Relaxed structures: Zr2Pt2Ga

Films of Zr2Pt2Ga with (010) faces were cut to different thicknesses. Each has the bulk's composition, and bare surfaces. Indices refer to the conventional cell of the ordered crystal (C2/c). The in-plane lattice was held at the bulk's, and all atoms relaxed.

The (010) surface of Zr2Pt2Ga (C2/c), 5.6 Å film, relaxed in r2SCAN:
20
Lattice="7.1134 0.0158 0 -2.9064 8.9263 0 0 0 17.2597" pbc="T T F"
Ga 1.778 0.004 6.722
Ga 3.882 4.475 6.656
Zr 4.336 1.43 6.752
Zr 3.428 7.52 6.752
Pt -0.897 3.551 6.976
Pt 1.548 5.384 6.976
Zr 1.729 2.869 7.791
Zr -1.079 6.065 7.791
Pt -0.309 1.071 7.906
Pt 0.959 7.863 7.906
Pt 3.248 1.079 9.354
Pt 4.516 7.871 9.354
Zr 5.286 2.877 9.468
Zr 2.478 6.073 9.468
Pt 2.659 3.559 10.284
Pt 5.104 5.391 10.284
Ga 5.335 0.012 10.537
Zr 0.779 1.422 10.508
Zr -0.129 7.512 10.508
Ga 0.325 4.467 10.604

The (010) surface of Zr2Pt2Ga (C2/c), 5.6 Å film, relaxed in PBEsol:
20
Lattice="7.0873 0 0 -2.9154 8.8423 0 0 0 17.2597" pbc="T T F"
Zr 4.301 1.448 6.737
Zr 3.415 7.394 6.737
Ga 1.772 0 6.815
Ga 3.858 4.421 6.785
Pt -0.873 3.522 6.973
Pt 1.502 5.32 6.973
Zr 1.683 2.824 7.832
Zr -1.055 6.018 7.832
Pt 6.705 1.024 7.892
Pt 1.011 7.819 7.892
Pt 3.161 1.024 9.368
Zr 5.227 2.824 9.428
Zr 2.488 6.018 9.428
Pt -2.533 7.819 9.368
Pt 2.67 3.522 10.286
Pt 5.045 5.32 10.286
Ga 5.316 0 10.445
Zr 0.757 1.448 10.523
Ga 0.314 4.421 10.474
Zr -0.129 7.394 10.523

The (010) surface of Zr2Pt2Ga (C2/c), 8.4 Å film, relaxed in r2SCAN:
30
Lattice="7.1134 0.0158 0 -2.9064 8.9263 0 0 0 20.0621" pbc="T T F"
Zr 4.299 1.49 6.673
Zr 3.465 7.46 6.673
Pt -0.859 3.567 6.839
Ga 3.882 4.475 6.795
Pt 1.509 5.368 6.839
Ga 1.778 0.004 7.087
Pt 6.645 1.063 7.885
Zr 1.639 2.897 7.889
Zr -0.989 6.037 7.889
Pt 1.119 7.887 7.885
Zr 5.04 3.057 9.241
Zr 2.724 5.893 9.241
Pt 3.021 1.037 9.398
Pt -2.37 7.897 9.398
Ga 5.335 0.012 9.902
Ga 0.325 4.467 10.16
Pt 2.64 3.442 10.664
Pt 5.124 5.508 10.664
Zr 0.62 1.422 10.821
Zr 0.03 7.512 10.821
Zr 4.021 1.581 12.173
Pt -0.985 3.416 12.177
Pt 1.635 5.518 12.177
Zr 3.743 7.368 12.173
Ga 3.882 4.475 12.975
Pt 6.519 0.912 13.223
Pt 1.245 8.038 13.223
Ga 1.778 0.004 13.267
Zr 1.361 2.989 13.39
Zr -0.711 5.945 13.39

The (010) surface of Zr2Pt2Ga (C2/c), 8.4 Å film, relaxed in PBEsol:
30
Lattice="7.0873 0 0 -2.9154 8.8423 0 0 0 20.0621" pbc="T T F"
Zr 4.274 1.472 6.699
Zr 3.441 7.37 6.699
Ga 3.858 4.421 6.839
Pt -0.854 3.524 6.859
Pt 1.483 5.318 6.859
Ga 1.772 0 7.11
Pt 6.612 1.029 7.902
Zr 1.624 2.868 7.913
Zr -0.996 5.974 7.913
Pt 1.104 7.813 7.902
Zr 5.021 3.004 9.252
Zr 2.695 5.838 9.252
Pt 2.995 1.014 9.4
Pt -2.367 7.828 9.4
Ga 5.316 0 9.938
Ga 0.314 4.421 10.124
Pt 2.634 3.407 10.662
Pt 5.081 5.435 10.662
Zr 0.609 1.417 10.81
Zr 0.02 7.425 10.81
Zr 4.005 1.553 12.149
Zr 3.71 7.29 12.149
Pt -0.982 3.392 12.16
Pt 1.61 5.45 12.16
Ga 3.858 4.421 12.952
Ga 1.772 0 13.223
Pt 6.484 0.897 13.203
Pt 1.231 7.945 13.203
Zr 1.355 2.949 13.364
Zr -0.727 5.893 13.364

The (010) surface of Zr2Pt2Ga (C2/c), 11.2 Å film, relaxed in r2SCAN:
40
Lattice="7.1134 0.0158 0 -2.9064 8.9263 0 0 0 22.8645" pbc="T T F"
Zr 4.291 1.483 6.691
Zr 3.473 7.467 6.691
Pt -0.868 3.56 6.831
Ga 3.882 4.475 6.785
Pt 1.519 5.374 6.831
Ga 1.778 0.004 7.033
Pt 6.678 1.086 7.866
Zr 1.638 2.908 7.866
Zr -0.988 6.026 7.866
Pt 1.086 7.864 7.866
Pt 3.035 1.046 9.335
Zr 5.043 3.064 9.258
Zr 2.721 5.886 9.258
Pt -2.385 7.888 9.335
Ga 5.335 0.012 9.859
Ga 0.325 4.467 10.131
Pt 2.626 3.389 10.715
Pt 5.138 5.561 10.715
Zr 0.612 1.441 10.802
Zr 0.038 7.493 10.802
Zr 4.169 1.449 12.063
Pt -0.931 3.381 12.15
Pt 1.581 5.554 12.15
Zr 3.595 7.501 12.063
Ga 3.882 4.475 12.734
Ga 1.778 0.004 13.005
Pt 6.592 1.054 13.53
Pt 1.172 7.896 13.53
Zr 1.486 3.056 13.606
Zr -0.836 5.879 13.606
Pt 3.121 1.079 14.998
Zr 5.195 2.916 14.998
Zr 2.569 6.034 14.998
Pt -2.471 7.856 14.998
Ga 5.335 0.012 15.831
Pt 2.688 3.568 16.033
Pt 5.075 5.382 16.033
Ga 0.325 4.467 16.079
Zr 0.734 1.475 16.173
Zr -0.084 7.459 16.173

The (010) surface of Zr2Pt2Ga (C2/c), 11.2 Å film, relaxed in PBEsol:
40
Lattice="7.0873 0 0 -2.9154 8.8423 0 0 0 22.8645" pbc="T T F"
Zr 4.267 1.465 6.734
Zr 3.448 7.377 6.734
Ga 3.858 4.421 6.847
Pt -0.861 3.523 6.855
Pt 1.49 5.319 6.855
Ga 1.772 0 7.084
Pt 6.645 1.059 7.89
Zr 1.625 2.881 7.91
Zr -0.997 5.961 7.91
Pt 1.07 7.783 7.89
Zr 5.016 3.017 9.276
Zr 2.7 5.826 9.276
Pt 3.005 1.015 9.363
Pt -2.376 7.827 9.363
Ga 5.316 0 9.883
Ga 0.314 4.421 10.11
Pt 2.615 3.357 10.718
Pt 5.1 5.485 10.718
Zr 0.596 1.433 10.806
Zr 0.032 7.409 10.806
Zr 4.139 1.433 12.058
Pt -0.928 3.357 12.146
Pt 1.557 5.485 12.146
Zr 3.576 7.409 12.058
Ga 3.858 4.421 12.755
Ga 1.772 0 12.982
Pt 6.548 1.015 13.501
Pt 1.167 7.827 13.501
Zr 1.472 3.017 13.588
Zr -0.844 5.826 13.588
Pt 3.102 1.059 14.975
Zr 5.168 2.881 14.955
Zr 2.547 5.961 14.955
Pt -2.473 7.783 14.975
Ga 5.316 0 15.781
Pt 2.682 3.523 16.01
Ga 0.314 4.421 16.018
Pt 5.033 5.319 16.01
Zr 0.724 1.465 16.13
Zr -0.095 7.377 16.13
